Relaxed structures from a DFT study of Y on Cu's site in Cu2O (Pn-3m)

They can include metastable forms and reference structures, such as a clean host or a free molecule. Learned potentials proposed many of the starting structures, and made any amorphous part.

A periodic cell (Cu35O18Y, charge +2), relaxed in r2SCAN:
54
Lattice="0 -4.2466 -8.4931 -8.4931 0 4.2466 -4.2466 8.4931 0" pbc="T T T"
Y -4.255 3.478 -7.722
O -3.273 1.433 -7.501
Cu -2.188 0.23 -6.512
Cu -4.308 -2.117 -6.379
Cu -6.33 -0.035 -6.316
Cu -6.623 4.361 -6.244
Cu -4.251 1.436 -5.727
O -5.205 3.243 -5.654
O -1.206 -0.939 -5.453
O -9.45 3.281 -5.38
O -5.329 -1.13 -5.209
Cu -6.272 2.248 -4.441
Cu -2.147 -2.07 -4.326
Cu -8.439 0.106 -4.266
Cu -10.308 2.038 -4.303
Cu -4.245 4.196 -4.349
Cu -8.385 4.292 -4.256
Cu -2.167 2.064 -4.25
Cu -6.415 -2.122 -4.121
Cu -4.277 -0.168 -4.022
O -7.302 1.205 -3.294
O -7.345 5.347 -3.155
O -7.433 -3.198 -3.05
O -3.217 1.05 -3.111
Cu -6.385 0.057 -2.162
Cu -8.435 2.153 -2.189
Cu -4.335 6.329 -2.199
Cu -8.518 -2 -2.144
Cu -2.135 -0.049 -2.118
Cu -6.306 4.262 -2.082
Cu -8.502 6.361 -2.114
Cu -4.25 2.141 -2.044
Cu -10.405 4.442 -1.974
O -5.399 -1.089 -1.092
O -5.346 7.375 -1.053
O -9.538 3.1 -1.049
O -5.287 3.208 -0.961
Cu -6.583 6.231 -0.228
Cu -8.581 0.016 -0.08
Cu -4.343 0.011 -0.046
Cu -6.393 2.104 0.032
Cu -2.176 2.234 -0.006
Cu -10.692 6.34 -0.009
Cu -8.48 4.137 0.053
Cu -4.24 4.363 0.051
O -7.506 1.02 1.043
O -3.272 1.129 0.974
O -11.729 5.238 1.05
O -7.414 5.235 1.084
Cu -6.352 -0.009 2.037
Cu -8.504 2.162 2.092
Cu -10.617 4.249 2.143
Cu -8.431 6.396 2.082
O -9.511 3.228 3.215

A periodic cell (Cu35O18Y), relaxed in r2SCAN:
54
Lattice="0 -4.2466 -8.4931 -8.4931 0 4.2466 -4.2466 8.4931 0" pbc="T T T"
Y -0.092 -4.135 -8.46
O -3.169 1.114 -7.447
Cu -4.2 -2.128 -6.414
Cu -2.143 0.009 -6.401
Cu -4.22 2.084 -6.285
Cu -6.433 4.196 -6.223
O -5.231 -1.005 -5.405
O -1.127 -1.073 -5.322
O -9.533 3.268 -5.295
O -5.244 3.195 -5.226
Cu -6.251 -2.019 -4.27
Cu -8.523 0.027 -4.271
Cu -4.243 0.054 -4.286
Cu -2.126 -2.13 -4.215
Cu -10.512 2.133 -4.22
Cu -6.333 2.144 -4.198
Cu -2.133 2.103 -4.239
Cu -4.153 4.249 -4.194
Cu -8.419 4.267 -4.237
O -7.433 1.058 -3.22
O -3.233 1.1 -3.176
O -7.396 5.304 -3.128
O -7.197 -2.996 -3.045
Cu -2.226 -0.084 -2.205
Cu -6.371 0.021 -2.154
Cu -4.264 6.308 -2.198
Cu -4.218 -2.104 -2.111
Cu -8.469 2.079 -2.12
Cu -4.268 2.161 -2.108
Cu -6.35 4.242 -2.07
Cu -8.364 -2.021 -2.009
Cu -10.492 4.295 -2.043
O -5.47 7.248 -1.194
O -5.295 -1.019 -1.103
O -9.521 3.11 -1.044
O -5.299 3.194 -1.008
Cu -8.546 -0.004 -0.037
Cu -4.254 -0.001 0.012
Cu -6.391 2.104 -0.024
Cu -2.285 2.232 0.004
Cu -8.504 4.188 0.03
Cu -4.178 4.231 0.007
Cu -6.465 6.277 0.002
Cu -10.563 6.397 -0.033
O -7.459 1.038 1.012
O -3.147 0.994 1.088
O -11.566 5.333 1.063
O -7.521 5.28 1.119
Cu -8.481 2.192 2.031
Cu -6.297 0.059 2.058
Cu -6.387 4.254 2.109
Cu -10.579 4.238 2.151
Cu -8.506 6.398 2.179
O -9.549 3.141 3.201

A periodic cell (Cu35O18Y, charge +1, atomic moments summing to 0.9 μB), relaxed in r2SCAN:
54
Lattice="0 -4.2466 -8.4931 -8.4931 0 4.2466 -4.2466 8.4931 0" pbc="T T T"
Y -0.029 -4.232 -8.47
O -3.202 1.086 -7.471
Cu -4.221 -2.127 -6.419
Cu -2.153 0.029 -6.399
Cu -4.242 2.057 -6.305
Cu -6.441 4.247 -6.287
O -5.247 -1.031 -5.378
O -1.128 -1.039 -5.322
O -9.546 3.228 -5.292
O -5.266 3.223 -5.315
Cu -4.245 0.048 -4.29
Cu -6.336 2.165 -4.261
Cu -2.136 -2.123 -4.245
Cu -6.226 -2.015 -4.184
Cu -8.491 0.028 -4.249
Cu -10.542 2.089 -4.246
Cu -2.12 2.118 -4.247
Cu -4.193 4.244 -4.229
Cu -8.454 4.26 -4.237
O -7.396 1.085 -3.229
O -3.233 1.114 -3.2
O -7.4 5.303 -3.161
O -7.236 -3.015 -3.029
Cu -2.252 -0.09 -2.232
Cu -6.369 0.018 -2.151
Cu -4.311 6.255 -2.214
Cu -4.239 -2.125 -2.129
Cu -8.442 2.099 -2.129
Cu -4.286 2.142 -2.121
Cu -6.36 4.226 -2.103
Cu -8.399 -2.006 -2.033
Cu -10.474 4.322 -2.026
O -5.48 7.26 -1.225
O -5.327 -1.06 -1.098
O -9.5 3.12 -1.048
O -5.333 3.16 -1.026
Cu -6.504 6.256 -0.085
Cu -8.536 0.001 -0.025
Cu -4.277 -0.016 -0.018
Cu -6.395 2.083 0.006
Cu -2.21 2.175 -0.003
Cu -8.491 4.196 0.036
Cu -4.239 4.215 -0.003
Cu -10.59 6.364 -0.012
O -3.189 1.017 1.041
O -7.465 1.026 1.059
O -11.596 5.281 1.067
O -7.49 5.286 1.114
Cu -6.314 0.001 2.057
Cu -8.489 2.184 2.055
Cu -10.575 4.211 2.145
Cu -6.369 4.251 2.115
Cu -8.515 6.378 2.162
O -9.529 3.156 3.222

A periodic cell (Cu79O40Y, charge +2), relaxed in r2SCAN:
120
Lattice="4.2466 8.4931 8.4931 8.4931 -4.2466 8.4931 4.2466 8.4931 -8.4931" pbc="T T T"
Cu 4.252 8.434 -4.373
Cu 6.328 6.31 -4.206
Cu 6.36 10.576 -4.221
O 5.268 9.465 -3.223
O 5.295 5.244 -3.098
Cu 6.411 4.188 -2.086
Cu 8.48 6.342 -2.144
Cu 4.248 6.368 -2.08
Cu 6.346 8.446 -2.127
Cu 8.527 10.642 -2.069
Cu 6.421 12.717 -2.092
O 3.154 3.207 -1.071
O 7.443 7.418 -1.063
O 7.511 11.726 -0.971
Cu 2.123 2.146 0.016
Cu 4.221 4.244 0.015
Cu 8.469 4.249 -0.025
Cu 6.372 6.363 0.002
Cu 10.557 6.451 0.012
Cu 8.476 8.536 -0.025
Cu 6.418 10.642 0.046
Cu 8.521 12.888 0.049
Y 8.506 16.22 0.769
O 9.464 5.38 1.032
O 9.531 9.642 1.01
O 9.473 14.186 1.015
O 1.136 1.039 1.101
O 5.301 5.302 1.06
O 5.313 9.585 1.072
O 5.355 1.079 1.162
Cu 10.56 12.968 1.992
Cu 8.527 2.11 2.146
Cu 6.347 4.234 2.129
Cu 4.231 6.377 2.104
Cu 8.422 6.44 2.119
Cu 12.831 6.463 2.084
Cu 10.599 8.577 2.072
Cu 4.259 2.144 2.191
Cu 6.348 8.52 2.16
Cu 8.465 10.6 2.157
Cu 6.424 12.687 2.227
Cu 2.375 0.241 2.269
Cu 10.348 4.315 2.265
O 11.795 3.218 2.819
Cu 8.497 14.135 2.816
O 11.534 11.789 3.047
O 11.673 7.479 3.094
O 3.18 -1.113 3.249
O 3.16 3.194 3.232
O 7.427 3.174 3.177
O 7.406 7.475 3.246
O 7.403 11.556 3.321
Cu 10.702 2.234 4.032
Cu 8.53 4.235 4.195
Cu 10.651 6.388 4.163
Cu 12.74 8.473 4.218
Cu 10.578 10.672 4.174
Cu 12.656 12.745 4.164
Cu 4.255 -0.046 4.31
Cu 8.57 0.06 4.282
Cu 6.381 2.122 4.268
Cu 4.246 4.238 4.292
Cu 6.344 6.383 4.274
Cu 8.514 8.52 4.284
Cu 6.29 10.526 4.362
Cu 8.472 12.519 4.492
O 9.7 1.195 5.208
O 9.623 5.296 5.226
O 5.304 1.074 5.33
O 13.845 9.483 5.286
O 9.598 9.598 5.317
O 13.748 13.758 5.251
O 5.295 5.323 5.352
O 5.228 9.464 5.428
Cu 10.641 0.079 6.347
Cu 8.594 2.181 6.31
Cu 10.67 4.262 6.326
Cu 12.753 6.336 6.337
Cu 4.15 6.401 6.317
Cu 8.616 6.401 6.297
Cu 12.773 10.542 6.341
Cu 14.816 12.723 6.335
Cu 8.463 -2.098 6.404
Cu 6.384 0.025 6.388
Cu 6.402 4.276 6.387
Cu 6.43 8.466 6.392
Cu 10.687 8.53 6.351
Cu 8.505 10.622 6.403
O 7.499 3.194 7.396
O 11.68 3.212 7.44
O 7.6 7.471 7.397
O 11.753 7.456 7.404
O 11.725 11.591 7.429
O 7.44 -1.02 7.476
O 15.855 11.693 7.455
Cu 14.64 10.499 8.261
Cu 6.703 6.215 8.429
Cu 8.511 0.047 8.528
Cu 6.389 2.176 8.454
Cu 10.612 2.155 8.51
Cu 8.525 4.289 8.467
Cu 12.749 4.272 8.501
Cu 10.679 6.411 8.473
Cu 8.601 8.526 8.524
Cu 12.796 8.464 8.54
Cu 10.649 10.586 8.534
O 9.581 5.368 9.522
O 9.553 1.117 9.603
O 13.866 9.507 9.629
Cu 8.421 2.199 10.579
Cu 10.605 4.27 10.589
Cu 8.503 6.386 10.617
Cu 10.609 0.032 10.655
Cu 12.755 6.375 10.668
Cu 10.678 8.494 10.695
O 11.647 3.187 11.651
O 11.735 7.44 11.774
Cu 10.617 2.098 12.718
Cu 12.68 4.217 12.772
Cu 10.614 6.36 12.76

A periodic cell (Cu35O18Y, charge +2), relaxed in HSE06:
54
Lattice="0 -4.2466 -8.4931 -8.4931 0 4.2466 -4.2466 8.4931 0" pbc="T T T"
Y -4.245 3.457 -7.708
O -3.258 1.407 -7.503
Cu -2.168 0.204 -6.512
Cu -4.307 -2.079 -6.381
Cu -6.363 -0.044 -6.316
Cu -6.593 4.36 -6.316
Cu -4.249 1.448 -5.727
O -5.22 3.246 -5.647
O -1.176 -0.948 -5.443
O -9.435 3.287 -5.383
O -5.328 -1.093 -5.209
Cu -6.295 2.258 -4.428
Cu -4.248 4.224 -4.364
Cu -2.128 -2.059 -4.311
Cu -8.436 0.086 -4.263
Cu -10.354 2.086 -4.328
Cu -8.401 4.314 -4.254
Cu -6.414 -2.144 -4.162
Cu -2.144 2.069 -4.218
Cu -4.273 -0.153 -4.031
O -7.319 1.195 -3.293
O -7.349 5.356 -3.163
O -7.427 -3.216 -3.071
O -3.218 1.047 -3.121
Cu -6.388 0.055 -2.161
Cu -8.429 2.147 -2.174
Cu -4.308 6.34 -2.183
Cu -8.516 -2.03 -2.143
Cu -2.121 -0.017 -2.091
Cu -4.263 2.144 -2.064
Cu -6.32 4.249 -2.102
Cu -8.497 6.361 -2.115
Cu -10.428 4.392 -1.988
O -5.39 -1.093 -1.101
O -9.539 3.092 -1.044
O -5.298 3.208 -0.977
O -5.336 7.378 -1.037
Cu -6.556 6.247 -0.178
Cu -8.568 0.017 -0.063
Cu -4.34 0.01 -0.054
Cu -6.402 2.109 0.03
Cu -2.157 2.197 -0.006
Cu -8.488 4.141 0.043
Cu -4.248 4.368 0.02
Cu -10.679 6.345 -0.005
O -3.294 1.141 0.977
O -11.724 5.245 1.046
O -7.503 1.027 1.059
O -7.427 5.229 1.079
Cu -6.369 0.008 2.079
Cu -8.511 2.12 2.147
Cu -10.62 4.242 2.136
Cu -8.447 6.391 2.067
O -9.521 3.229 3.224

A periodic cell (Cu35O18Y, charge +1, net moment 1 μB), relaxed in HSE06:
54
Lattice="0 -4.2466 -8.4931 -8.4931 0 4.2466 -4.2466 8.4931 0" pbc="T T T"
Y -0.026 -4.234 -8.474
O -3.193 1.08 -7.469
Cu -4.228 -2.13 -6.414
Cu -2.15 0.02 -6.399
Cu -4.239 2.079 -6.326
Cu -6.424 4.243 -6.305
O -5.249 -1.029 -5.374
O -1.123 -1.041 -5.317
O -9.543 3.226 -5.296
O -5.272 3.216 -5.307
Cu -4.244 0.048 -4.291
Cu -6.339 2.158 -4.256
Cu -2.138 -2.126 -4.248
Cu -6.238 -2.023 -4.199
Cu -8.489 0.021 -4.249
Cu -10.556 2.103 -4.25
Cu -4.193 4.244 -4.234
Cu -8.455 4.259 -4.237
O -7.402 1.08 -3.225
O -3.231 1.114 -3.203
O -7.404 5.303 -3.162
O -7.247 -3.025 -3.038
Cu -2.242 -0.072 -2.223
Cu -4.3 6.267 -2.211
Cu -4.24 -2.125 -2.129
Cu -6.366 0.02 -2.148
Cu -8.45 2.098 -2.132
Cu -4.279 2.143 -2.119
Cu -6.362 4.225 -2.107
Cu -8.409 -2.016 -2.035
Cu -10.485 4.307 -2.035
O -5.471 7.269 -1.217
O -5.324 -1.061 -1.096
O -9.502 3.122 -1.047
O -5.327 3.165 -1.03
Cu -6.492 6.264 -0.067
Cu -8.535 0.002 -0.019
Cu -4.277 -0.016 -0.018
Cu -10.613 2.118 -0.001
Cu -6.392 2.089 0.001
Cu -2.195 2.16 0.001
Cu -8.492 4.195 0.037
Cu -4.242 4.223 -0.003
Cu -10.588 6.368 -0.008
O -3.193 1.019 1.044
O -7.459 1.032 1.052
O -11.601 5.283 1.062
O -7.489 5.282 1.112
Cu -6.331 0.004 2.075
Cu -8.491 2.162 2.077
Cu -10.577 4.22 2.145
Cu -6.369 4.25 2.116
Cu -8.509 6.38 2.158
O -9.537 3.162 3.22

A periodic cell (Cu35O18Y), relaxed in HSE06:
54
Lattice="0 -4.2466 -8.4931 -8.4931 0 4.2466 -4.2466 8.4931 0" pbc="T T T"
Y -0.077 -4.146 -8.459
O -3.156 1.09 -7.432
Cu -4.212 -2.136 -6.402
Cu -2.14 -0.002 -6.382
Cu -4.224 2.107 -6.296
Cu -6.422 4.196 -6.224
O -5.228 -1.005 -5.393
O -1.125 -1.062 -5.288
O -9.515 3.245 -5.31
O -5.268 3.175 -5.179
Cu -6.261 -2.037 -4.282
Cu -8.513 -0.006 -4.266
Cu -4.239 0.055 -4.289
Cu -2.139 -2.137 -4.219
Cu -10.531 2.126 -4.241
Cu -6.358 2.12 -4.182
Cu -2.125 2.115 -4.238
Cu -8.449 4.261 -4.225
Cu -4.171 4.252 -4.193
O -7.448 1.035 -3.201
O -3.23 1.105 -3.191
O -7.41 5.301 -3.135
O -7.219 -2.99 -3.029
Cu -2.212 -0.049 -2.2
Cu -4.235 6.328 -2.183
Cu -4.231 -2.113 -2.117
Cu -6.364 0.015 -2.143
Cu -8.476 2.085 -2.124
Cu -4.251 2.156 -2.107
Cu -6.348 4.246 -2.089
Cu -10.519 4.263 -2.059
Cu -8.413 -2.033 -2.015
O -5.462 7.265 -1.198
O -5.288 -1.026 -1.095
O -9.514 3.12 -1.042
O -5.279 3.213 -1.032
Cu -8.532 0.007 -0.03
Cu -4.242 -0.001 0.007
Cu -6.358 2.122 -0.044
Cu -2.272 2.234 0.01
Cu -8.5 4.192 0.029
Cu -4.207 4.263 0.017
Cu -6.448 6.295 0.019
Cu -10.559 6.404 -0.019
O -7.427 1.061 0.969
O -3.159 1.006 1.093
O -11.578 5.335 1.051
O -7.505 5.268 1.112
Cu -8.475 2.173 2.035
Cu -6.314 0.043 2.058
Cu -10.575 4.257 2.134
Cu -6.37 4.256 2.111
Cu -8.492 6.389 2.16
O -9.561 3.162 3.181

A periodic cell (Cu35O18Y, charge +1, net moment 1 μB), relaxed in HSE06:
54
Lattice="0 -4.2466 -8.4931 -8.4931 0 4.2466 -4.2466 8.4931 0" pbc="T T T"
O -3.326 1.318 -7.375
Cu -4.03 -2.256 -6.453
Cu -2.243 0.104 -6.425
Cu -4.315 2.264 -6.175
Cu -6.358 4.163 -6.07
O -5.244 -1.255 -5.406
O -1.138 -0.986 -5.359
O -9.482 3.131 -5.308
O -5.294 3.196 -4.935
Cu -2.15 -2.091 -4.295
Cu -4.303 -0.072 -4.339
Cu -6.301 -2.207 -4.233
Cu -8.559 -0.217 -4.243
Cu -2.136 2.112 -4.248
Cu -10.637 2.21 -4.213
Cu -8.476 4.238 -4.245
Cu -6.437 2.037 -4.091
Cu -4.11 4.288 -4.033
O -3.28 1.04 -3.269
O -7.578 0.931 -3.181
O -7.466 5.369 -3.211
O -7.437 -3.166 -3.111
Cu -2.205 -0.161 -2.382
Cu -4.263 -2.074 -2.123
Cu -6.4 -0.015 -2.12
Cu -8.549 2.083 -2.117
Cu -4.238 2.16 -2.135
Cu -10.603 4.26 -2.062
Cu -6.408 4.316 -2.148
Cu -4.116 6.386 -2.114
Cu -8.32 -2.031 -1.903
O -5.314 7.454 -1.187
O -5.3 3.302 -1.116
O -5.265 -0.984 -1.036
O -9.527 3.191 -1.013
Cu -8.47 -0.013 -0.069
Cu -6.247 2.112 -0.092
Cu -6.346 6.342 -0.092
Cu -4.066 0.004 -0.014
Y -0.743 0.736 -0.01
Cu -2.747 2.781 0.033
Cu -8.432 4.229 0.037
Cu -4.371 4.492 -0.005
Cu -10.488 6.386 0.053
O -7.245 0.95 0.913
O -2.767 0.918 1.002
O -7.329 5.281 1.072
O -11.431 5.301 1.202
Cu -8.298 2.137 1.858
Cu -6.232 -0.059 2.062
Cu -6.301 4.135 2.094
Cu -10.464 4.027 2.192
Cu -8.4 6.311 2.153
O -9.444 2.74 3.21

A periodic cell (Cu35O18Y, charge +2), relaxed in DD-RSH-CAM:
54
Lattice="0 -4.2466 -8.4931 -8.4931 0 4.2466 -4.2466 8.4931 0" pbc="T T T"
Y -4.247 3.436 -7.684
O -3.26 1.411 -7.504
Cu -2.157 0.203 -6.515
Cu -4.309 -2.068 -6.384
Cu -6.377 -0.056 -6.31
Cu -6.591 4.368 -6.332
Cu -4.25 1.438 -5.715
O -5.223 3.249 -5.651
O -1.161 -0.947 -5.439
O -9.427 3.295 -5.389
O -5.327 -1.086 -5.205
Cu -6.312 2.262 -4.427
Cu -4.247 4.235 -4.369
Cu -2.12 -2.05 -4.309
Cu -8.44 0.078 -4.268
Cu -10.364 2.102 -4.339
Cu -8.405 4.323 -4.257
Cu -6.418 -2.162 -4.174
Cu -2.131 2.065 -4.203
Cu -4.27 -0.154 -4.031
O -7.334 1.188 -3.295
O -7.347 5.36 -3.17
O -7.434 -3.238 -3.077
O -3.214 1.037 -3.125
Cu -6.39 0.053 -2.167
Cu -8.429 2.144 -2.168
Cu -4.3 6.348 -2.175
Cu -8.516 -2.04 -2.147
Cu -2.111 -0.01 -2.071
Cu -4.264 2.141 -2.074
Cu -6.323 4.248 -2.112
Cu -8.493 6.358 -2.118
Cu -10.433 4.374 -1.987
O -5.384 -1.094 -1.11
O -9.536 3.085 -1.036
O -5.299 3.21 -0.992
O -5.328 7.375 -1.012
Cu -6.552 6.241 -0.159
Cu -8.559 0.024 -0.059
Cu -4.342 0.017 -0.062
Cu -6.4 2.116 0.025
Cu -2.159 2.196 -0.01
Cu -4.251 4.371 0.009
Cu -10.673 6.353 -0.007
Cu -8.489 4.135 0.051
O -3.301 1.151 0.971
O -11.723 5.258 1.04
O -7.497 1.036 1.063
O -7.432 5.221 1.089
Cu -6.366 0.019 2.084
Cu -10.625 4.245 2.127
Cu -8.448 6.392 2.065
Cu -8.514 2.112 2.161
O -9.533 3.233 3.221

A periodic cell (Cu35O18Y, charge +1, net moment 1 μB), relaxed in DD-RSH-CAM:
54
Lattice="0 -4.2466 -8.4931 -8.4931 0 4.2466 -4.2466 8.4931 0" pbc="T T T"
Y -0.011 -4.24 -8.485
O -3.178 1.078 -7.457
Cu -4.231 -2.121 -6.41
Cu -2.141 0.02 -6.372
Cu -4.241 2.104 -6.356
Cu -6.394 4.231 -6.348
O -5.247 -1.021 -5.372
O -1.107 -1.036 -5.29
O -9.549 3.213 -5.307
O -5.295 3.194 -5.312
Cu -8.483 0.003 -4.252
Cu -4.244 0.049 -4.287
Cu -6.348 2.127 -4.253
Cu -4.2 4.231 -4.259
Cu -2.145 -2.118 -4.242
Cu -6.25 -2.025 -4.21
Cu -10.585 2.132 -4.245
Cu -8.472 4.256 -4.237
O -7.415 1.066 -3.208
O -3.236 1.118 -3.209
O -7.418 5.305 -3.168
O -7.248 -3.015 -3.025
Cu -2.234 -0.053 -2.217
Cu -4.293 6.272 -2.219
Cu -4.241 -2.125 -2.129
Cu -6.353 0.016 -2.144
Cu -8.457 2.09 -2.124
Cu -4.274 2.152 -2.128
Cu -6.376 4.228 -2.111
Cu -8.421 -2.021 -2.027
Cu -10.494 4.29 -2.04
O -5.476 7.26 -1.228
O -5.31 -1.063 -1.09
O -9.498 3.12 -1.042
O -5.314 3.18 -1.045
Cu -6.483 6.266 -0.054
Cu -8.529 0.015 0.007
Cu -4.261 -0.012 -0.017
Cu -10.613 2.119 -0.002
Cu -6.383 2.12 -0.001
Cu -2.16 2.123 -0.005
Cu -8.49 4.195 0.032
Cu -4.248 4.243 0.001
Cu -10.582 6.363 -0.013
O -11.619 5.28 1.036
O -3.187 1.032 1.056
O -7.437 1.054 1.059
O -7.491 5.271 1.113
Cu -6.353 0.015 2.109
Cu -8.491 2.139 2.106
Cu -10.587 4.223 2.119
Cu -6.369 4.249 2.117
Cu -8.507 6.369 2.155
O -9.554 3.164 3.207

A periodic cell (Cu35O18Y), relaxed in DD-RSH-CAM:
54
Lattice="0 -4.2466 -8.4931 -8.4931 0 4.2466 -4.2466 8.4931 0" pbc="T T T"
Y -0.089 -4.138 -8.462
O -3.161 1.088 -7.434
Cu -4.213 -2.134 -6.403
Cu -2.138 0.004 -6.378
Cu -4.222 2.099 -6.298
Cu -6.424 4.204 -6.231
O -5.23 -1.005 -5.392
O -1.119 -1.052 -5.282
O -9.511 3.244 -5.304
O -5.264 3.176 -5.202
Cu -6.252 -2.032 -4.265
Cu -8.502 -0.003 -4.261
Cu -4.24 0.051 -4.288
Cu -2.137 -2.13 -4.218
Cu -10.538 2.13 -4.239
Cu -6.352 2.122 -4.192
Cu -2.125 2.115 -4.239
Cu -4.173 4.248 -4.204
Cu -8.448 4.263 -4.22
O -7.437 1.042 -3.197
O -3.234 1.105 -3.196
O -7.408 5.306 -3.135
O -7.233 -3.007 -3.041
Cu -2.221 -0.054 -2.201
Cu -4.239 6.323 -2.184
Cu -4.231 -2.115 -2.118
Cu -6.36 0.014 -2.142
Cu -8.47 2.087 -2.12
Cu -4.257 2.155 -2.113
Cu -6.349 4.247 -2.09
Cu -10.512 4.268 -2.057
Cu -8.413 -2.03 -2.015
O -5.452 7.277 -1.188
O -5.291 -1.036 -1.097
O -9.508 3.12 -1.039
O -5.283 3.208 -1.035
Cu -8.529 0.012 -0.019
Cu -4.245 -0.005 0.002
Cu -6.359 2.12 -0.034
Cu -2.26 2.227 0.008
Cu -8.499 4.197 0.027
Cu -4.216 4.264 0.015
Cu -6.458 6.286 0.004
Cu -10.562 6.397 -0.019
O -7.429 1.062 0.99
O -11.584 5.326 1.046
O -3.166 1.007 1.087
O -7.506 5.267 1.115
Cu -8.478 2.18 2.034
Cu -6.311 0.037 2.064
Cu -10.573 4.256 2.131
Cu -6.369 4.256 2.111
Cu -8.493 6.386 2.162
O -9.552 3.167 3.183

A periodic cell (Cu35O18Y, charge +1, net moment 1 μB), relaxed in DD-RSH-CAM:
54
Lattice="0 -4.2466 -8.4931 -8.4931 0 4.2466 -4.2466 8.4931 0" pbc="T T T"
O -3.333 1.308 -7.367
Cu -4.036 -2.256 -6.464
Cu -2.243 0.122 -6.398
Cu -4.325 2.258 -6.181
Cu -6.351 4.154 -6.088
O -5.248 -1.242 -5.388
O -1.146 -0.966 -5.337
O -9.5 3.135 -5.305
O -5.296 3.189 -4.948
Cu -2.162 -2.079 -4.296
Cu -4.288 -0.07 -4.329
Cu -2.139 2.119 -4.257
Cu -8.493 4.243 -4.251
Cu -6.304 -2.208 -4.227
Cu -8.525 -0.229 -4.244
Cu -10.657 2.214 -4.215
Cu -6.437 2.04 -4.081
Cu -4.127 4.293 -4.035
O -3.28 1.061 -3.262
O -7.566 0.929 -3.162
O -7.469 5.363 -3.229
O -7.464 -3.148 -3.109
Cu -2.21 -0.152 -2.385
Cu -6.412 4.321 -2.157
Cu -4.262 -2.094 -2.127
Cu -6.384 -0.011 -2.099
Cu -8.545 2.086 -2.111
Cu -4.242 2.172 -2.139
Cu -10.616 4.263 -2.085
Cu -4.136 6.403 -2.118
Cu -8.356 -2.015 -1.915
O -5.331 7.461 -1.179
O -5.292 3.32 -1.124
O -5.252 -1.007 -1.038
O -9.538 3.201 -1.027
Cu -8.463 0.006 -0.067
Cu -6.232 2.128 -0.106
Cu -6.35 6.321 -0.078
Cu -4.054 -0.016 -0.015
Y -0.727 0.722 -0.015
Cu -2.702 2.786 0.046
Cu -8.442 4.226 0.028
Cu -4.349 4.466 0.006
Cu -10.493 6.381 0.054
O -7.212 0.952 0.89
O -2.736 0.897 0.978
O -7.355 5.265 1.087
O -11.455 5.316 1.202
Cu -8.277 2.101 1.859
Cu -6.227 -0.053 2.055
Cu -6.309 4.135 2.106
Cu -10.452 4.037 2.2
Cu -8.428 6.295 2.163
O -9.399 2.705 3.213

A periodic cell (Cu35O18Y, charge +2), relaxed in HSE06:
54
Lattice="0 -4.2466 -8.4931 -8.4931 0 4.2466 -4.2466 8.4931 0" pbc="T T T"
O -3.263 1.188 -7.428
Cu -4.067 -2.256 -6.436
Cu -2.195 0.058 -6.414
Cu -4.285 2.176 -6.261
Cu -6.423 4.188 -6.116
O -5.248 -1.223 -5.426
O -1.127 -1.018 -5.34
O -9.519 3.166 -5.331
O -5.285 3.18 -5.092
Cu -2.155 -2.109 -4.269
Cu -8.538 -0.165 -4.251
Cu -4.294 -0.067 -4.341
Cu -2.149 2.12 -4.272
Cu -6.301 -2.179 -4.242
Cu -6.405 2.045 -4.168
Cu -10.615 2.171 -4.242
Cu -8.5 4.248 -4.246
Cu -4.151 4.266 -4.107
O -3.272 1.046 -3.272
O -7.523 0.961 -3.197
O -7.473 5.348 -3.188
O -7.452 -3.149 -3.143
Cu -2.231 -0.163 -2.357
Cu -4.259 2.14 -2.163
Cu -4.28 -2.086 -2.107
Cu -6.392 -0.011 -2.108
Cu -8.534 2.095 -2.148
Cu -10.621 4.27 -2.098
Cu -6.391 4.297 -2.141
Cu -4.187 6.389 -2.104
Cu -8.306 -2.027 -1.91
O -9.546 3.19 -1.057
O -5.279 3.259 -1.103
O -5.343 7.482 -1.145
O -5.289 -1.002 -1.007
Cu -6.287 2.116 -0.07
Cu -6.376 6.36 -0.068
Cu -8.497 0.004 -0.046
Cu -4.108 0.014 0
Y -0.767 0.78 -0.019
Cu -2.804 2.775 -0.011
Cu -8.474 4.242 0.008
Cu -4.403 4.472 -0.021
Cu -10.54 6.38 0.081
O -7.334 1.02 0.966
O -2.831 1.003 0.975
O -7.373 5.286 1.063
O -11.524 5.288 1.201
Cu -8.399 2.215 1.873
Cu -6.295 -0.017 2.067
Cu -6.329 4.157 2.089
Cu -8.436 6.335 2.138
Cu -10.493 4.077 2.18
O -9.525 2.829 3.251

A periodic cell (Cu35O18Y, charge +2), relaxed in DD-RSH-CAM:
54
Lattice="0 -4.2466 -8.4931 -8.4931 0 4.2466 -4.2466 8.4931 0" pbc="T T T"
O -3.251 1.175 -7.44
Cu -4.066 -2.267 -6.43
Cu -2.189 0.067 -6.399
Cu -4.271 2.176 -6.281
Cu -6.4 4.175 -6.132
O -5.247 -1.223 -5.424
O -1.133 -1.007 -5.319
O -9.512 3.171 -5.331
O -5.272 3.169 -5.104
Cu -2.162 -2.104 -4.261
Cu -4.291 -0.064 -4.347
Cu -2.153 2.131 -4.282
Cu -10.617 2.173 -4.255
Cu -6.309 -2.178 -4.243
Cu -8.521 -0.161 -4.249
Cu -6.393 2.042 -4.168
Cu -8.499 4.248 -4.243
Cu -4.156 4.264 -4.106
O -3.272 1.057 -3.282
O -7.483 -3.14 -3.153
O -7.51 0.965 -3.188
O -7.47 5.343 -3.188
Cu -2.238 -0.14 -2.35
Cu -4.263 2.144 -2.176
Cu -4.281 -2.099 -2.109
Cu -6.385 -0.017 -2.104
Cu -8.531 2.098 -2.146
Cu -10.641 4.271 -2.115
Cu -6.385 4.289 -2.142
Cu -4.194 6.41 -2.095
Cu -8.337 -2.024 -1.915
O -9.555 3.198 -1.07
O -5.264 3.26 -1.099
O -5.36 7.503 -1.13
O -5.289 -1.02 -1.008
Cu -6.274 2.118 -0.068
Cu -6.386 6.36 -0.057
Cu -8.493 0.012 -0.037
Cu -4.108 -0.002 0.002
Y -0.777 0.79 -0.021
Cu -2.808 2.78 -0.016
Cu -8.479 4.24 0.001
Cu -4.396 4.472 -0.022
Cu -10.546 6.375 0.085
O -7.321 1.022 0.965
O -2.822 0.994 0.971
O -7.382 5.272 1.069
O -11.54 5.295 1.206
Cu -8.386 2.197 1.889
Cu -6.292 -0.016 2.072
Cu -6.328 4.155 2.094
Cu -8.441 6.326 2.142
Cu -10.486 4.093 2.172
O -9.513 2.829 3.255
